ZrICl (C2/m)

The starting structure is a calculated one from the Alexandria database (agm005607813).

We optimised the atoms and lattice with plane-wave r2SCAN+D3(BJ) in our DFT code, keeping the symmetry. For comparison we relaxed it with rVV10 (our DFT code) and the machine-learned potential MACE-MPA-0+D3(BJ).

Computing times, on virtual CPUs of a shared AMD EPYC server
Method | k-points | One run
r2SCAN+D3(BJ) (our DFT code) | 8×5×8 | 87 s on 1 CPU
r2SCAN+D3(BJ) (VASP) | 8×5×8 | not given
rVV10 (our DFT code) | 8×5×8 | 53 s on 1 CPU
SCAN+rVV10 (VASP) | 8×5×8 | not given
r2SCAN+rVV10 (our DFT code) | 8×5×8 | 54 s on 1 CPU
HISS (our DFT code) | 4×3×4 | 66 s on 1 CPU
HSE06+D3(BJ) (VASP) | 4×3×4 | not given
MACE-MPA-0+D3(BJ) | n/a | under 1 s on 1 CPU
One run is the wall time to compute the 6-atom cell from scratch, at fixed geometry with those k-points, plus any analysis of its bands, orbitals and charges, which differs between methods.

The formation energy's elemental references include the I2 molecule.

The crystal is monoclinic (C2/m). Its primitive cell in POSCAR format:
ZrICl
1.0
0 3.5727 0
-1.74 0 6.1509
7.4272 -1.7864 -0.1728
Cl Zr I
2 2 2
Direct
0.1542 0.8572 0.3084
0.8458 0.1428 0.6916
0.247 0.2969 0.494
0.753 0.7031 0.506
0.4066 0.6892 0.8131
0.5934 0.3108 0.1869

Method | Formation energy (eV/atom) | Bulk modulus (GPa) | Shear modulus (GPa)
r2SCAN+D3(BJ) | −1.638 | n/a | n/a
rVV10 | −1.521 | 33 | 19
MACE-MPA-0+D3(BJ) | −1.514 | 31 | 19

At 0 K, rVV10 finds no imaginary vibration at the zone centre.